Computed properties of LiAlTe2 (P-3m1)

This crystal was built from LiAlS2 (P-3m1) by replacing S by Te.

How was it computed?
The geometry is from r2SCAN (VASP, 520 eV cutoff) under symmetry constraints. Single-point runs followed with the hybrid HSE06 (VASP).

Computing times, on virtual CPUs of a shared Intel Xeon server
Method | k-points | One run
r2SCAN (VASP) | 8×8×4 | not given
r2SCAN+D3(BJ) (GPAW) | 8×8×4 | 64 s on 2 CPUs
TASK (VASP) | 8×8×4 | not given
DD-r2SCANH (VASP) | 5×5×2 | not given
HSE06 (VASP) | 5×5×3 | not given
RPA@r2SCAN (VASP) | n/a | not given
One run is the wall time to compute the 4-atom cell from scratch, at fixed geometry with those k-points, plus any analysis of its bands, orbitals and charges, which differs between methods. One run of DD-r2SCANH (VASP) leaves out the run for its permittivity. Semilocal runs correct the energies, forces and stresses of HSE06 (VASP) for a coarse k-mesh, and a single run's time leaves them out. The RPA's time for a cell covers about twenty starts of its program, on the primitive cell and several k-meshes, which count as one run.

Spin-orbit coupling is left out of the gap, though the crystal holds Te. A mobility here is the drift mobility that phonons alone allow, with no impurities, defects or alloy disorder; a Hall mobility can be 0.6 to 2 times that. It is from the Boltzmann equation at the r2SCAN geometry, with bands fitted to a separate HSE06 run and spin–orbit coupling added. The phonons and couplings are PBEsol's, as the program for them takes no meta-GGA. The phonons are adjusted to match the speeds of sound and zone-centre vibrations of r2SCAN (VASP), and PBEsol's permittivity is lowered by a rule tuned to measured ones. In tests with r2SCAN the mobility was 0.7 to 1.2 times the highest measured one for the purest crystals (Si, Ge, GaAs and InP). Across 33 crystals this ratio was typically 1.3, as it was with PBEsol, and between 0.8 and 5 in four cases out of five. A change of under about 10% can be numerical. The HSE06 k-mesh is coarse, which can put its gap about 0.05 eV off.

Where are the atoms?
data_LiAlTe2
_symmetry_space_group_name_H-M 'P-3m1'
_symmetry_Int_Tables_number 164
_cell_length_a 4.042
_cell_length_b 4.042
_cell_length_c 6.859
_cell_angle_alpha 90
_cell_angle_beta 90
_cell_angle_gamma 120
loop_
_atom_site_label
_atom_site_fract_x
_atom_site_fract_y
_atom_site_fract_z
Li1 0 0 0
Al1 0 0 0.5
Te1 0.3333 0.6667 0.2712

What does the calculation predict?
Method | Band gap (eV) | Formation energy (eV/atom) | Volume per atom (Å³) | Electron mobility at 300 K (mean over directions), in cm²/(V s)
r2SCAN | 0.93 | −0.741 | 24.26 | 139.6
HSE06 | 1.14 | n/a | n/a | n/a

In r2SCAN the gap is indirect; the valence edge is mainly Te p; the conduction edge is mainly Al s and Te p. TASK in the program VASP disagrees on the band gap, giving 1.73 eV. PBEsol in the program Quantum ESPRESSO disagrees on the band gap, giving 0.48 eV.

What has been measured?
A sample of this composition has been made, with a cell that fits I-42d (quoted by Benkhedim et al., 2022).

What is known of its stability?
At 0 K, r2SCAN finds no imaginary vibration at the zone centre. The RPA's numerical error is about 5 meV per atom in a crystal with a clear gap and 15 in one without, or at times three times that, so it doesn't resolve smaller differences. In RPA@r2SCAN (VASP), at the r2SCAN geometry, this crystal's formation energy from the elements is −0.807 eV/atom.